Relaxed structures: ZrTi2SnS8

Biaxial strain was applied to a sheet of ZrTi2SnS8 in its plane. Positive strain is tensile. Only the atoms relaxed in the strained cells.

A sheet of ZrTi2SnS8, relaxed in PBEsol (VASP):
12
Lattice="12.2043 0 0 0 3.509 0 0 0 16.0416" pbc="T T F"
S 11.139 1.754 6.385
S 2.315 0 6.543
S 7.906 0 6.738
S 5.173 1.754 6.847
Zr 0.117 0 7.74
Ti 3.12 1.754 8.026
Sn 9.101 1.754 8.09
Ti 5.963 0 8.357
S 1.077 1.754 9.308
S 3.93 0 9.515
S 10.29 0 9.455
S 6.993 1.754 9.651

A sheet of ZrTi2SnS8, +1% biaxial strain in its plane, relaxed in PBEsol (VASP):
12
Lattice="12.3261 0 0 0 3.5441 0 0 0 16.0416" pbc="T T F"
S 11.264 1.772 6.413
S 2.332 0 6.558
S 7.985 0 6.748
S 5.216 1.772 6.854
Zr 0.125 0 7.755
Ti 3.154 1.772 8.021
Sn 9.193 1.772 8.082
Ti 6.018 0 8.355
S 1.098 1.772 9.303
S 10.381 0 9.44
S 3.973 0 9.5
S 7.055 1.772 9.627

A sheet of ZrTi2SnS8, +2% biaxial strain in its plane, relaxed in PBEsol (VASP):
12
Lattice="12.4481 0 0 0 3.5792 0 0 0 16.0416" pbc="T T F"
S 11.388 1.79 6.442
S 2.348 0 6.572
S 8.067 0 6.76
S 5.259 1.79 6.859
Zr 0.132 0 7.769
Ti 3.187 1.79 8.013
Sn 9.284 1.79 8.079
Ti 6.072 0 8.353
S 1.12 1.79 9.296
S 10.475 0 9.428
S 4.016 0 9.481
S 7.115 1.79 9.603

A sheet of ZrTi2SnS8, +4% biaxial strain in its plane, relaxed in PBEsol (VASP):
12
Lattice="12.6922 0 0 0 3.6494 0 0 0 16.0416" pbc="T T F"
S 11.639 1.825 6.504
S 2.378 0 6.603
S 8.233 0 6.781
S 5.34 1.825 6.868
Zr 0.148 0 7.804
Ti 3.256 1.825 7.997
Sn 9.471 1.825 8.066
Ti 6.18 0 8.347
S 1.167 1.825 9.287
S 4.104 0 9.445
S 10.658 0 9.404
S 7.233 1.825 9.549
